Relaxed structures: Ru2PtNiAl4

In Ru2PtNiAl4, a fraction x of the Pt atoms was replaced by Ir. Every composition used one cell of 16 atoms with 2 of these sites, and the atoms and the lattice relaxed.

Ru2PtNiAl4 (Pmm2), relaxed in r2SCAN (VASP):
{"group": "Pmm2", "cell": {"a": 3.089, "b": 4.111, "c": 8.276}, "sites": [["Al", "1a", 0, 0, 0.2512], ["Al", "1a", 0, 0, 0.7502], ["Al", "1b", 0, 0.5, 0.0065], ["Al", "1b", 0, 0.5, 0.4897], ["Ni", "1c", 0.5, 0, 0.994], ["Pt", "1d", 0.5, 0.5, 0.7614], ["Ru", "1c", 0.5, 0, 0.507], ["Ru", "1d", 0.5, 0.5, 0.2401]]}

Ru2PtNiAl4 (Pmm2), relaxed in PBEsol (VASP):
{"group": "Pmm2", "cell": {"a": 3.083, "b": 4.107, "c": 8.263}, "sites": [["Al", "1c", 0.5, 0, 0.2509], ["Al", "1c", 0.5, 0, 0.7502], ["Al", "1d", 0.5, 0.5, 0.0067], ["Al", "1d", 0.5, 0.5, 0.4901], ["Ni", "1a", 0, 0, 0.994], ["Pt", "1b", 0, 0.5, 0.7607], ["Ru", "1a", 0, 0, 0.5068], ["Ru", "1b", 0, 0.5, 0.2407]]}

Ru2PtNiAl4 (Pmm2), relaxed in mBEEF (VASP):
{"group": "Pmm2", "cell": {"a": 3.068, "b": 4.091, "c": 8.227}, "sites": [["Al", "1c", 0.5, 0, 0.2513], ["Al", "1c", 0.5, 0, 0.7499], ["Al", "1d", 0.5, 0.5, 0.0057], ["Al", "1d", 0.5, 0.5, 0.491], ["Ni", "1a", 0, 0, 0.9945], ["Pt", "1b", 0, 0.5, 0.7605], ["Ru", "1a", 0, 0, 0.5067], ["Ru", "1b", 0, 0.5, 0.2404]]}

Ru4IrPtNi2Al8 (Fmm2), relaxed in PBEsol (VASP):
{"group": "Fmm2", "cell": {"a": 6.075, "b": 8.253, "c": 16.58}, "sites": [["Al", "8b", 0.25, 0.25, 0.1243], ["Al", "8b", 0.25, 0.25, 0.3751], ["Al", "8d", 0.2454, 0, 0.5038], ["Al", "8d", 0.2475, 0, 0.2475], ["Ir", "4a", 0, 0, 0.369], ["Ni", "8c", 0, 0.2496, 0.7519], ["Pt", "4a", 0, 0, 0.871], ["Ru", "4a", 0, 0, 0.1288], ["Ru", "4a", 0, 0, 0.6306], ["Ru", "8c", 0, 0.249, 0.9977]]}

Ru4IrPtNi2Al8 (Fmm2), relaxed in mBEEF (VASP):
{"group": "Fmm2", "cell": {"a": 6.043, "b": 8.224, "c": 16.508}, "sites": [["Al", "8b", 0.25, 0.25, 0.1242], ["Al", "8b", 0.25, 0.25, 0.3753], ["Al", "8d", 0.2459, 0, 0.5034], ["Al", "8d", 0.2478, 0, 0.2478], ["Ir", "4a", 0, 0, 0.3693], ["Ni", "8c", 0, 0.2498, 0.7519], ["Pt", "4a", 0, 0, 0.871], ["Ru", "4a", 0, 0, 0.129], ["Ru", "4a", 0, 0, 0.6304], ["Ru", "8c", 0, 0.249, 0.9977]]}

Ru2IrNiAl4 (Pmm2), relaxed in r2SCAN (VASP):
{"group": "Pmm2", "cell": {"a": 3.005, "b": 4.144, "c": 8.325}, "sites": [["Al", "1a", 0, 0, 0.252], ["Al", "1a", 0, 0, 0.748], ["Al", "1b", 0, 0.5, 0.0039], ["Al", "1b", 0, 0.5, 0.4948], ["Ir", "1d", 0.5, 0.5, 0.761], ["Ni", "1c", 0.5, 0, 0.9975], ["Ru", "1c", 0.5, 0, 0.5027], ["Ru", "1d", 0.5, 0.5, 0.24]]}

Ru2IrNiAl4 (Pmm2), relaxed in mBEEF (VASP):
{"group": "Pmm2", "cell": {"a": 2.986, "b": 4.123, "c": 8.276}, "sites": [["Al", "1c", 0.5, 0, 0.2522], ["Al", "1c", 0.5, 0, 0.7482], ["Al", "1d", 0.5, 0.5, 0.0035], ["Al", "1d", 0.5, 0.5, 0.4957], ["Ir", "1b", 0, 0.5, 0.7602], ["Ni", "1a", 0, 0, 0.9967], ["Ru", "1a", 0, 0, 0.503], ["Ru", "1b", 0, 0.5, 0.2405]]}
